Crystal record: BiAsOS2 (Ima2)

This crystal was derived from Bi2OS2 (Ibam) by replacing 50% of the Bi by Y in an ordered pattern, then replacing Y by As.

We optimised the atoms and lattice with plane-wave PBEsol in our DFT code, keeping the symmetry. We then ran the hybrid HSE06 (our DFT code) on the result. For comparison we relaxed it with the machine-learned potential SevenNet-0.

Computing times, on virtual CPUs of a shared AMD EPYC server
Method | k-points | One run
PBEsol (our DFT code) | 6×6×6 | 57 s on 1 CPU
DSH (our DFT code) | 3×3×3 | 69 s on 1 CPU
HSE06 (our DFT code) | 3×3×3 | 78 s on 1 CPU
SevenNet-0 | n/a | under 1 s on 1 CPU
One run is the wall time to compute the 10-atom cell from scratch, at fixed geometry with those k-points, plus any analysis of its bands, orbitals and charges, which differs between methods. One run of DSH (our DFT code) leaves out the run for its permittivity. Semilocal runs correct the energies, forces and stresses of HSE06 (our DFT code) for a coarse k-mesh, and a single run's time leaves them out.

A machine-learned potential finds that this structure, once disturbed, distorts and gains at least 129 meV per atom. Spin-orbit coupling is left out of the properties listed below, though the crystal holds Bi. The formation energy's elemental references include the S8 molecule. The HSE06 k-mesh is coarse, which can put its gap about 0.05 eV off.

Property | Method and value
Band gap (eV) | PBEsol gives 0.57, HSE06 gives 1.09
Formation energy (eV/atom) | PBEsol gives −0.425, SevenNet-0 gives −0.392
Volume per atom (Å³) | PBEsol gives 18.98, SevenNet-0 gives 19.83
Harmonic-mean electron mass (m_e) | PBEsol gives 0.309, HSE06 gives 0.287

In PBEsol the gap is indirect; the valence edge is mainly S p; the conduction edge is mainly Bi p and S p. Local-orbital BLYP in the program SIESTA has no result, as its relaxation didn't settle in 14 steps. r2SCAN in our DFT code has no result, as its relaxation didn't settle in 14 steps.

At 0 K, PBEsol finds it unstable, with imaginary vibration at the zone centre (down to 195i cm⁻¹).

data_BiAsOS2
_symmetry_space_group_name_H-M 'Ima2'
_symmetry_Int_Tables_number 46
_cell_length_a 5.361
_cell_length_b 6.912
_cell_length_c 10.241
_cell_angle_alpha 90
_cell_angle_beta 90
_cell_angle_gamma 90
loop_
_atom_site_label
_atom_site_fract_x
_atom_site_fract_y
_atom_site_fract_z
O1 0 0 0.2174
S1 0.25 0.6443 0.4201
S2 0.25 0.3798 0.1188
As1 0.75 0.1946 0.1454
Bi1 0.25 0.2329 0.3483